Relaxed structures: Se

Hydrostatic pressure was applied to Se. The atoms and the lattice relaxed at each pressure.

Se (R-3m), unstable to distortion according to a learned potential, relaxed in r2SCAN+D3(BJ) (VASP):
{"group": "R-3m", "cell": {"a": 3.401, "c": 15.611}, "sites": [["Se", "6c", 0, 0, 0.069]]}

Se (R-3m), unstable to distortion according to a learned potential, relaxed in rev-vdW-DF2 (VASP):
{"group": "R-3m", "cell": {"a": 3.408, "c": 15.358}, "sites": [["Se", "6c", 0, 0, 0.0713]]}

Se (R-3m), unstable to distortion according to a learned potential, relaxed in vdW-DF2 (VASP):
{"group": "R-3m", "cell": {"a": 3.602, "c": 16.356}, "sites": [["Se", "6c", 0, 0, 0.0683]]}

Se (R-3m), unstable to distortion according to a learned potential, relaxed in LDA (GPAW):
{"group": "R-3m", "cell": {"a": 3.318, "c": 14.788}, "sites": [["Se", "6c", 0, 0, 0.0732]]}

Se (R-3m), unstable to distortion according to a learned potential, relaxed in HSE06+D3(BJ) (VASP):
{"group": "R-3m", "cell": {"a": 3.307, "c": 15.199}, "sites": [["Se", "6c", 0, 0, 0.0704]]}

Se (R-3m), unstable to distortion according to a learned potential, relaxed in PBEsol+D3(BJ) (SIESTA):
{"group": "R-3m", "cell": {"a": 3.303, "c": 14.788}, "sites": [["Se", "6c", 0, 0, 0.0758]]}

Se (R-3m), at 2 GPa, relaxed in r2SCAN+D3(BJ) (VASP):
{"group": "R-3m", "cell": {"a": 3.347, "c": 15.103}, "sites": [["Se", "6c", 0, 0, 0.0712]]}

Se (R-3m), at 2 GPa, relaxed in rev-vdW-DF2 (VASP):
{"group": "R-3m", "cell": {"a": 3.352, "c": 14.944}, "sites": [["Se", "6c", 0, 0, 0.0732]]}

Se (R-3m), at 2 GPa, relaxed in vdW-DF2 (VASP):
{"group": "R-3m", "cell": {"a": 3.524, "c": 15.703}, "sites": [["Se", "6c", 0, 0, 0.0709]]}

Se (R-3m), at 2 GPa, relaxed in LDA (GPAW):
{"group": "R-3m", "cell": {"a": 3.234, "c": 14.463}, "sites": [["Se", "6c", 0, 0, 0.0755]]}

Se (R-3m), at 2 GPa, relaxed in HSE06+D3(BJ) (VASP):
{"group": "R-3m", "cell": {"a": 3.265, "c": 14.709}, "sites": [["Se", "6c", 0, 0, 0.0726]]}

Se (R-3m), at 2 GPa, relaxed in PBEsol+D3(BJ) (SIESTA):
{"group": "R-3m", "cell": {"a": 3.187, "c": 14.669}, "sites": [["Se", "6c", 0, 0, 0.078]]}

Se (R-3m), at 4 GPa, relaxed in r2SCAN+D3(BJ) (VASP):
{"group": "R-3m", "cell": {"a": 3.303, "c": 14.796}, "sites": [["Se", "6c", 0, 0, 0.0726]]}

Se (R-3m), at 4 GPa, relaxed in rev-vdW-DF2 (VASP):
{"group": "R-3m", "cell": {"a": 3.283, "c": 14.742}, "sites": [["Se", "6c", 0, 0, 0.0744]]}

Se (R-3m), at 4 GPa, relaxed in vdW-DF2 (VASP):
{"group": "R-3m", "cell": {"a": 3.463, "c": 15.358}, "sites": [["Se", "6c", 0, 0, 0.0724]]}

Se (R-3m), at 4 GPa, relaxed in LDA (GPAW):
{"group": "R-3m", "cell": {"a": 3.187, "c": 14.275}, "sites": [["Se", "6c", 0, 0, 0.0767]]}

Se (R-3m), at 4 GPa, relaxed in HSE06+D3(BJ) (VASP):
{"group": "R-3m", "cell": {"a": 3.229, "c": 14.465}, "sites": [["Se", "6c", 0, 0, 0.0737]]}

Se (R-3m), at 4 GPa, relaxed in PBEsol+D3(BJ) (SIESTA):
{"group": "R-3m", "cell": {"a": 3.122, "c": 14.591}, "sites": [["Se", "6c", 0, 0, 0.0793]]}

Se (R-3m), at 8 GPa, relaxed in r2SCAN+D3(BJ) (VASP):
{"group": "R-3m", "cell": {"a": 3.205, "c": 14.497}, "sites": [["Se", "6c", 0, 0, 0.0743]]}

Se (R-3m), at 8 GPa, relaxed in rev-vdW-DF2 (VASP):
{"group": "R-3m", "cell": {"a": 3.161, "c": 14.438}, "sites": [["Se", "6c", 0, 0, 0.0771]]}

Se (R-3m), at 8 GPa, relaxed in vdW-DF2 (VASP):
{"group": "R-3m", "cell": {"a": 3.374, "c": 14.909}, "sites": [["Se", "6c", 0, 0, 0.0742]]}

Se (R-3m), at 8 GPa, relaxed in LDA (GPAW):
{"group": "R-3m", "cell": {"a": 3.066, "c": 14.194}, "sites": [["Se", "6c", 0, 0, 0.0788]]}

Se (R-3m), at 8 GPa, relaxed in HSE06+D3(BJ) (VASP):
{"group": "R-3m", "cell": {"a": 3.092, "c": 14.24}, "sites": [["Se", "6c", 0, 0, 0.0761]]}

Se (R-3m), at 8 GPa, relaxed in PBEsol+D3(BJ) (SIESTA):
{"group": "R-3m", "cell": {"a": 3.058, "c": 14.334}, "sites": [["Se", "6c", 0, 0, 0.0814]]}
